Relaxed structures: Pb10S9Se

One point defect at a time was put into Pb10S9Se: S vacancy (site 1 of 5); S vacancy (site 3 of 5). The perfect cell has 40 atoms. Its lattice was held, and the atoms relaxed.

Pb10S9Se (C2/m), relaxed in HSE06:
{"group": "C2/m", "cell": {"a": 30.256, "b": 4.234, "c": 8.467, "beta": 98.05}, "sites": [["Pb", "4i", 0.0001, 0, 0.7428], ["Pb", "4i", 0.1006, 0.5, 0.5503], ["Pb", "4i", 0.1018, 0.5, 0.0509], ["Pb", "4i", 0.1999, 0, 0.3504], ["Pb", "4i", 0.2, 0, 0.8495], ["S", "2d", 0, 0.5, 0.5], ["S", "4i", 0.1002, 0, 0.7994], ["S", "4i", 0.1007, 0, 0.3004], ["S", "4i", 0.1998, 0.5, 0.5999], ["S", "4i", 0.2008, 0.5, 0.1007], ["Se", "2b", 0, 0.5, 0]]}

Pb10S9Se (C2/m), relaxed in PBEsol:
{"group": "C2/m", "cell": {"a": 29.925, "b": 4.186, "c": 8.371, "beta": 98.04}, "sites": [["Pb", "4i", 0, 0, 0.2573], ["Pb", "4i", 0.1005, 0.5, 0.5502], ["Pb", "4i", 0.1018, 0.5, 0.0509], ["Pb", "4i", 0.1999, 0, 0.8496], ["Pb", "4i", 0.2, 0, 0.3504], ["S", "2d", 0, 0.5, 0.5], ["S", "4i", 0.1001, 0, 0.7996], ["S", "4i", 0.1006, 0, 0.3004], ["S", "4i", 0.1999, 0.5, 0.5999], ["S", "4i", 0.2009, 0.5, 0.1007], ["Se", "2b", 0, 0.5, 0]]}

A neutral S vacancy (site 1 of 5) in Pb10S9Se (C2/m), 40-atom cell, relaxed in HSE06:
{"group": "P-1", "cell": {"a": 8.467, "b": 9.466, "c": 15.276, "alpha": 79.28, "beta": 82.03, "gamma": 63.43}, "sites": [["Pb", "2i", 0.025, 0.5502, 0.7996], ["Pb", "2i", 0.0754, 0.6497, 0.3997], ["Pb", "2i", 0.1368, 0.738, 0.9994], ["Pb", "2i", 0.1756, 0.8492, 0.5996], ["Pb", "2i", 0.2254, 0.9482, 0.2028], ["Pb", "2i", 0.2756, 0.0508, 0.7971], ["Pb", "2i", 0.3248, 0.151, 0.4001], ["Pb", "2i", 0.3745, 0.262, 0.0001], ["Pb", "2i", 0.425, 0.3506, 0.5992], ["Pb", "2i", 0.4757, 0.4505, 0.1969], ["S", "1c", 0, 0.5, 0], ["S", "2i", 0.0502, 0.6001, 0.6001], ["S", "2i", 0.1007, 0.7007, 0.2005], ["S", "2i", 0.1525, 0.7969, 0.8018], ["S", "2i", 0.2003, 0.8982, 0.4028], ["S", "2i", 0.3006, 0.1008, 0.5973], ["S", "2i", 0.3505, 0.203, 0.1984], ["S", "2i", 0.4016, 0.2994, 0.7998], ["S", "2i", 0.4504, 0.4005, 0.3979], ["Se", "2i", 0.2481, 0.0037, 0]]}

A neutral S vacancy (site 1 of 5) in Pb10S9Se (C2/m), 40-atom cell, relaxed in PBEsol:
{"group": "P-1", "cell": {"a": 8.372, "b": 9.359, "c": 15.108, "alpha": 79.29, "beta": 82.04, "gamma": 63.43}, "sites": [["Pb", "2i", 0.0252, 0.5497, 0.7996], ["Pb", "2i", 0.0751, 0.6498, 0.4], ["Pb", "2i", 0.1382, 0.7372, 0], ["Pb", "2i", 0.1751, 0.8496, 0.6003], ["Pb", "2i", 0.2248, 0.9493, 0.2034], ["Pb", "2i", 0.2757, 0.0507, 0.7964], ["Pb", "2i", 0.3249, 0.1508, 0.3994], ["Pb", "2i", 0.3753, 0.2627, 0.9995], ["Pb", "2i", 0.425, 0.3505, 0.5986], ["Pb", "2i", 0.4754, 0.4515, 0.1964], ["S", "1c", 0, 0.5, 0], ["S", "2i", 0.0503, 0.5999, 0.6], ["S", "2i", 0.1009, 0.7003, 0.2], ["S", "2i", 0.1515, 0.798, 0.8015], ["S", "2i", 0.2003, 0.8984, 0.4027], ["S", "2i", 0.3006, 0.1007, 0.5973], ["S", "2i", 0.3508, 0.2021, 0.1984], ["S", "2i", 0.401, 0.3001, 0.7997], ["S", "2i", 0.4506, 0.4011, 0.3966], ["Se", "2i", 0.2464, 0.0069, 0.9999]]}

A neutral S vacancy (site 1 of 5) in Pb10S9Se (C2/m), 40-atom cell, relaxed in r2SCAN:
{"group": "P-1", "cell": {"a": 8.476, "b": 9.475, "c": 15.29, "alpha": 79.28, "beta": 82.03, "gamma": 63.43}, "sites": [["Pb", "2i", 0.0252, 0.5499, 0.7996], ["Pb", "2i", 0.0754, 0.6496, 0.3998], ["Pb", "2i", 0.1377, 0.7375, 0.9997], ["Pb", "2i", 0.1755, 0.8494, 0.5999], ["Pb", "2i", 0.225, 0.949, 0.2029], ["Pb", "2i", 0.2756, 0.0508, 0.7969], ["Pb", "2i", 0.3249, 0.1509, 0.3999], ["Pb", "2i", 0.375, 0.2625, 0.9999], ["Pb", "2i", 0.425, 0.3506, 0.5991], ["Pb", "2i", 0.4756, 0.4511, 0.1965], ["S", "1c", 0, 0.5, 0], ["S", "2i", 0.0502, 0.6001, 0.6], ["S", "2i", 0.1009, 0.7004, 0.2003], ["S", "2i", 0.152, 0.7976, 0.8016], ["S", "2i", 0.2003, 0.8983, 0.4027], ["S", "2i", 0.3005, 0.1008, 0.5973], ["S", "2i", 0.3506, 0.2024, 0.1985], ["S", "2i", 0.4013, 0.2999, 0.7997], ["S", "2i", 0.4505, 0.4007, 0.3973], ["Se", "2i", 0.2473, 0.0053, 0]]}

A neutral S vacancy (site 3 of 5) in Pb10S9Se (C2/m), 40-atom cell, relaxed in HSE06:
39
Lattice="0 8.4673 0 1.1673 -4.2336 -8.386 -15.1282 -2.1168 0.0335" pbc="T T T"
Pb -10.944 -4.236 -7.918
Pb -10.944 0 -7.926
S -8.002 -4.215 -7.534
S -8.009 0.021 -7.504
Pb -5.075 -4.234 -7.096
Pb -5.067 -0.005 -7.099
S -2.094 0.005 -6.696
S -2.081 4.233 -6.692
Pb 0.866 -0.014 -6.218
Pb 0.846 4.247 -6.221
S -11.251 -2.131 -5.836
S -11.214 2.134 -5.834
Pb -8.335 -2.153 -5.397
Pb -8.353 2.117 -5.423
S -5.402 -2.122 -5.037
S -5.331 2.119 -5.034
Pb -2.373 -2.11 -4.61
Pb -2.416 2.107 -4.616
S 0.511 -2.121 -4.2
S -14.532 0.006 -4.158
Pb -11.568 -0.004 -3.742
Pb -11.319 4.25 -3.702
S -8.618 0.019 -3.329
Pb -5.656 -0.007 -2.92
Pb -5.632 4.244 -2.917
S -2.683 0.006 -2.505
S -2.793 4.233 -2.52
Pb 0.288 -0.014 -2.165
Pb -14.793 2.133 -2.129
S -11.821 -2.128 -1.66
S -11.86 2.136 -1.669
Pb -8.91 2.116 -1.252
Pb -8.924 6.303 -1.286
S -5.983 2.121 -0.854
S -5.966 6.347 -0.852
Pb -3.025 2.111 -0.422
Pb -3.029 6.353 -0.412
Se -0.013 2.121 -0.007
Se -0.007 6.35 -0.003

A neutral S vacancy (site 3 of 5) in Pb10S9Se (C2/m), 40-atom cell, relaxed in PBEsol:
39
Lattice="0 8.3723 0 1.1537 -4.1862 -8.2908 -14.9622 -2.0931 0.0317" pbc="T T T"
Pb -10.823 -4.185 -7.844
Pb -10.821 -0.002 -7.842
S -7.911 -4.188 -7.47
S -7.918 0 -7.401
Pb -5.003 -4.184 -7.032
Pb -5 -0.002 -7.032
S -2.063 -0.003 -6.621
S -2.065 4.187 -6.615
Pb -14.098 -2.098 -6.12
Pb -14.103 2.096 -6.125
S -11.122 -2.104 -5.762
S -11.124 2.101 -5.764
Pb -8.226 -2.12 -5.341
Pb -8.234 2.125 -5.338
S -5.291 -2.098 -4.963
S -5.299 2.099 -4.967
Pb -2.35 -2.093 -4.554
Pb -2.376 2.093 -4.557
S 0.573 2.095 -4.146
S -14.325 4.184 -4.103
Pb -11.437 0.001 -3.701
Pb -11.328 4.184 -3.683
S -8.522 0 -3.297
Pb -5.582 -0.001 -2.896
Pb -5.662 4.188 -2.908
S -2.66 -0.002 -2.482
S -2.73 4.188 -2.493
Pb -14.662 -2.096 -2.102
Pb 0.276 4.189 -2.138
S -11.721 -2.1 -1.632
S -11.732 2.101 -1.637
Pb -8.812 2.122 -1.26
Pb -8.806 6.247 -1.259
S -5.919 2.103 -0.835
S -5.915 6.274 -0.832
Pb -2.997 2.095 -0.42
Pb -2.994 6.278 -0.416
Se -0.012 2.095 -0.002
Se -0.009 6.277 -0.004

A neutral S vacancy (site 3 of 5) in Pb10S9Se (C2/m), 40-atom cell, relaxed in r2SCAN:
39
Lattice="0 8.4761 0 1.1684 -4.238 -8.3938 -15.1426 -2.119 0.0335" pbc="T T T"
Pb -10.955 -4.24 -7.933
Pb -10.954 -0.001 -7.934
S -8.01 -4.232 -7.554
S -8.017 0.008 -7.496
Pb -5.077 -4.237 -7.107
Pb -5.071 -0.005 -7.107
S -2.093 0.002 -6.7
S -2.085 4.238 -6.696
Pb -14.273 -2.134 -6.191
Pb 0.854 4.251 -6.227
S -11.26 -2.132 -5.839
S -11.233 2.137 -5.837
Pb -8.339 -2.153 -5.403
Pb -8.355 2.138 -5.412
S -5.393 -2.121 -5.041
S -5.342 2.123 -5.037
Pb -2.374 -2.113 -4.614
Pb -2.413 2.112 -4.62
S 0.539 -2.123 -4.2
S -14.552 0.005 -4.162
Pb -11.578 -0.007 -3.748
Pb -11.342 4.244 -3.709
S -8.629 0.009 -3.332
Pb -5.655 -0.007 -2.926
Pb -5.657 4.245 -2.925
S -2.691 0.003 -2.507
S -2.8 4.238 -2.522
Pb 0.298 -0.014 -2.166
Pb -14.817 2.134 -2.132
S -11.843 -2.129 -1.658
S -11.878 2.137 -1.668
Pb -8.917 2.137 -1.268
Pb -8.925 6.314 -1.282
S -5.993 2.127 -0.854
S -5.977 6.355 -0.851
Pb -3.028 2.115 -0.423
Pb -3.029 6.36 -0.415
Se -0.015 2.123 -0.007
Se -0.009 6.356 -0.003
